Relaxed structures: Al2SiO5

The crystal structure of Al2SiO5 was changed from P-1 to C2/c or Cmcm. The composition was held, and the atoms and the lattice relaxed within each structure's symmetry.

Al2SiO5 (C2/c), relaxed in PBE (Quantum ESPRESSO):
{"group": "C2/c", "cell": {"a": 9.51, "b": 4.722, "c": 6.709, "beta": 112.08}, "sites": [["Al", "8f", 0.1332, 0.0102, 0.227], ["O", "4e", 0, 0.3118, 0.75], ["O", "8f", 0.0813, 0.1748, 0.4523], ["O", "8f", 0.1802, 0.3573, 0.1457], ["Si", "4b", 0, 0.5, 0]]}

Al2SiO5 (Cmcm), relaxed in PBE (Quantum ESPRESSO):
{"group": "Cmcm", "cell": {"a": 3.574, "b": 9.296, "c": 9.175}, "sites": [["Al", "8f", 0, 0.1354, 0.5676], ["O", "4c", 0, 0.2605, 0.75], ["O", "8f", 0, 0.0552, 0.1179], ["O", "8f", 0, 0.3127, 0.0903], ["Si", "4c", 0, 0.1841, 0.25]]}
